Relaxed structures: YLuV2O8

Biaxial strain was applied to YLuV2O8 in the (001) plane. Positive strain is tensile. The atoms and the rest of the lattice relaxed, so that the only stress is the imposed one.

YLuV2O8 (I-4m2), relaxed in PBE (Quantum ESPRESSO):
{"group": "I-4m2", "cell": {"a": 7.099, "c": 6.268}, "sites": [["Lu", "2d", 0, 0.5, 0.75], ["O", "8i", 0, 0.188, 0.6728], ["O", "8i", 0, 0.3162, 0.0726], ["V", "2b", 0, 0, 0.5], ["V", "2c", 0, 0.5, 0.25], ["Y", "2a", 0, 0, 0]]}

YLuV2O8 (I-4m2), +1% biaxial strain in the (001) plane, relaxed in PBE (Quantum ESPRESSO):
{"group": "I-4m2", "cell": {"a": 7.17, "c": 6.233}, "sites": [["Lu", "2d", 0, 0.5, 0.75], ["O", "8i", 0, 0.1868, 0.6733], ["O", "8i", 0, 0.3173, 0.072], ["V", "2b", 0, 0, 0.5], ["V", "2c", 0, 0.5, 0.25], ["Y", "2a", 0, 0, 0]]}

YLuV2O8 (I-4m2), +2% biaxial strain in the (001) plane, relaxed in PBE (Quantum ESPRESSO):
{"group": "I-4m2", "cell": {"a": 7.241, "c": 6.202}, "sites": [["Lu", "2d", 0, 0.5, 0.75], ["O", "8i", 0, 0.1855, 0.6739], ["O", "8i", 0, 0.3185, 0.0713], ["V", "2b", 0, 0, 0.5], ["V", "2c", 0, 0.5, 0.25], ["Y", "2a", 0, 0, 0]]}

YLuV2O8 (I-4m2), +3% biaxial strain in the (001) plane, relaxed in PBE (Quantum ESPRESSO):
{"group": "I-4m2", "cell": {"a": 7.312, "c": 6.174}, "sites": [["Lu", "2d", 0, 0.5, 0.75], ["O", "8i", 0, 0.1841, 0.6745], ["O", "8i", 0, 0.3198, 0.0706], ["V", "2b", 0, 0, 0.5], ["V", "2c", 0, 0.5, 0.25], ["Y", "2a", 0, 0, 0]]}

YLuV2O8 (I-4m2), +3% biaxial strain in the (001) plane, other dimensions held, relaxed in PBE (Quantum ESPRESSO):
{"group": "I-4m2", "cell": {"a": 7.312, "c": 6.268}, "sites": [["Lu", "2d", 0, 0.5, 0.75], ["O", "8i", 0, 0.1837, 0.6738], ["O", "8i", 0, 0.32, 0.0717], ["V", "2b", 0, 0, 0.5], ["V", "2c", 0, 0.5, 0.25], ["Y", "2a", 0, 0, 0]]}
